Crystal record: Na2MgZn (P63/mmc)

This crystal was derived from Na2MgCd (P63/mmc; itself made from Na2MgPb by substitution) by replacing Cd by Zn.

We optimised the atoms and lattice with plane-wave LDA in VASP, keeping the symmetry. For comparison we relaxed it with the machine-learned potential PET-MAD-S 1.6.

Computing times, on virtual CPUs of a shared Intel Xeon (Granite Rapids) server
Method | k-points | One run
LDA (VASP) | 8×8×4 | 74 s on 1 CPU
PET-MAD-S 1.6 | n/a | under 1 s on 1 CPU
One run is the wall time to compute the 8-atom cell from scratch, at fixed geometry with those k-points, plus any analysis of its bands, orbitals and charges, which differs between methods.

A machine-learned potential finds that this structure, once disturbed, distorts and gains at least 8 meV per atom. The density of states is a broadened average over interpolated bands, and can be 20% or more from the value at the Fermi level itself.

data_Na2MgZn
_symmetry_space_group_name_H-M 'P63/mmc'
_symmetry_Int_Tables_number 194
_cell_length_a 4.839
_cell_length_b 4.839
_cell_length_c 9.296
_cell_angle_alpha 90
_cell_angle_beta 90
_cell_angle_gamma 120
loop_
_atom_site_label
_atom_site_fract_x
_atom_site_fract_y
_atom_site_fract_z
Na1 0.6667 0.3333 0.0771
Mg1 0 0 0.25
Zn1 0.3333 0.6667 0.25

At 0 K, LDA finds no imaginary vibration at the zone centre. In LDA it is unstable against its elements.

Formation energy (eV/atom): LDA gives 0.095, PET-MAD-S 1.6 gives 0.077
Volume per atom (Å³): LDA gives 23.56, PET-MAD-S 1.6 gives 25.31
Bulk modulus (GPa): LDA gives 23, PET-MAD-S 1.6 gives 20
Density of states at E_F (states/eV per atom): LDA gives 0.49
Shear modulus (GPa): LDA gives 8, PET-MAD-S 1.6 gives 7
Highest phonon at Γ (cm⁻¹): LDA gives 212, PET-MAD-S 1.6 gives 205

It has no band gap in LDA.